Relaxed structures: NbW3S3Se5

One point defect at a time was put into NbW3S3Se5: S vacancy (site 1 of 3); Nb-on-W antisite (site 3 of 3). The perfect cell has 36 atoms. Its lattice was held, and the atoms relaxed.

NbW3S3Se5 (P3m1), relaxed in r2SCAN+rVV10:
{"group": "P3m1", "cell": {"a": 3.294, "c": 25.524}, "sites": [["Nb", "1b", "1/3", "2/3", 0.8733], ["S", "1b", "1/3", "2/3", 0.5659], ["S", "1c", "2/3", "1/3", 0.8117], ["S", "1c", "2/3", "1/3", 0.9347], ["Se", "1b", "1/3", "2/3", 0.0561], ["Se", "1b", "1/3", "2/3", 0.1867], ["Se", "1b", "1/3", "2/3", 0.6906], ["Se", "1c", "2/3", "1/3", 0.3129], ["Se", "1c", "2/3", "1/3", 0.4435], ["W", "1b", "1/3", "2/3", 0.3782], ["W", "1c", "2/3", "1/3", 0.1215], ["W", "1c", "2/3", "1/3", 0.6248]]}

A neutral S vacancy (site 1 of 3) in NbW3S3Se5 (P3m1), 36-atom cell, relaxed in r2SCAN+rVV10:
{"group": "P31m", "cell": {"a": 5.705, "c": 25.524}, "sites": [["Nb", "1a", 0, 0, 0.1266], ["Nb", "2b", "1/3", "2/3", 0.1268], ["S", "2b", "1/3", "2/3", 0.4338], ["S", "3c", 0, 0.6665, 0.0653], ["S", "3c", 0, 0.6669, 0.1883], ["Se", "1a", 0, 0, 0.3112], ["Se", "1a", 0, 0, 0.8131], ["Se", "1a", 0, 0, 0.9437], ["Se", "2b", "1/3", "2/3", 0.3096], ["Se", "2b", "1/3", "2/3", 0.8131], ["Se", "2b", "1/3", "2/3", 0.9437], ["Se", "3c", 0, 0.6666, 0.687], ["Se", "3c", 0, 0.6669, 0.5563], ["W", "1a", 0, 0, 0.6217], ["W", "2b", "1/3", "2/3", 0.6217], ["W", "3c", 0, 0.6667, 0.8783], ["W", "3c", 0, 0.6683, 0.3755]]}

A neutral S vacancy (site 1 of 3) in NbW3S3Se5 (P3m1), 36-atom cell, relaxed in rVV10:
{"group": "P31m", "cell": {"a": 5.786, "c": 25.59}, "sites": [["Nb", "1a", 0, 0, 0.1268], ["Nb", "2b", "1/3", "2/3", 0.127], ["S", "2b", "1/3", "2/3", 0.4348], ["S", "3c", 0, 0.6665, 0.0649], ["S", "3c", 0, 0.667, 0.1889], ["Se", "1a", 0, 0, 0.3101], ["Se", "1a", 0, 0, 0.8124], ["Se", "1a", 0, 0, 0.9452], ["Se", "2b", "1/3", "2/3", 0.3088], ["Se", "2b", "1/3", "2/3", 0.8124], ["Se", "2b", "1/3", "2/3", 0.9452], ["Se", "3c", 0, 0.6666, 0.6875], ["Se", "3c", 0, 0.6669, 0.5546], ["W", "1a", 0, 0, 0.6211], ["W", "2b", "1/3", "2/3", 0.6211], ["W", "3c", 0, 0.6667, 0.8787], ["W", "3c", 0, 0.6692, 0.3758]]}

A neutral Nb-on-W antisite (site 3 of 3) in NbW3S3Se5 (P3m1), 36-atom cell, relaxed in r2SCAN+rVV10:
{"group": "P31m", "cell": {"a": 5.705, "c": 25.524}, "sites": [["Nb", "1a", 0, 0, 0.1266], ["Nb", "1a", 0, 0, 0.6222], ["Nb", "2b", "1/3", "2/3", 0.1266], ["S", "1a", 0, 0, 0.4343], ["S", "2b", "1/3", "2/3", 0.4343], ["S", "3c", 0, 0.6667, 0.0652], ["S", "3c", 0, 0.6667, 0.1882], ["Se", "1a", 0, 0, 0.3096], ["Se", "1a", 0, 0, 0.8128], ["Se", "1a", 0, 0, 0.9434], ["Se", "2b", "1/3", "2/3", 0.3096], ["Se", "2b", "1/3", "2/3", 0.8128], ["Se", "2b", "1/3", "2/3", 0.9434], ["Se", "3c", 0, 0.6608, 0.5562], ["Se", "3c", 0, 0.6609, 0.6881], ["W", "2b", "1/3", "2/3", 0.6222], ["W", "3c", 0, 0.6667, 0.3754], ["W", "3c", 0, 0.6667, 0.878]]}

A neutral Nb-on-W antisite (site 3 of 3) in NbW3S3Se5 (P3m1), 36-atom cell, relaxed in rVV10:
{"group": "P31m", "cell": {"a": 5.786, "c": 25.59}, "sites": [["Nb", "1a", 0, 0, 0.1267], ["Nb", "1a", 0, 0, 0.622], ["Nb", "2b", "1/3", "2/3", 0.1267], ["S", "1a", 0, 0, 0.4347], ["S", "2b", "1/3", "2/3", 0.4346], ["S", "3c", 0, 0.6667, 0.0648], ["S", "3c", 0, 0.6667, 0.1888], ["Se", "1a", 0, 0, 0.3082], ["Se", "1a", 0, 0, 0.8121], ["Se", "1a", 0, 0, 0.945], ["Se", "2b", "1/3", "2/3", 0.3082], ["Se", "2b", "1/3", "2/3", 0.8122], ["Se", "2b", "1/3", "2/3", 0.945], ["Se", "3c", 0, 0.6613, 0.5549], ["Se", "3c", 0, 0.6613, 0.689], ["W", "2b", "1/3", "2/3", 0.622], ["W", "3c", 0, 0.6667, 0.3752], ["W", "3c", 0, 0.6667, 0.8785]]}
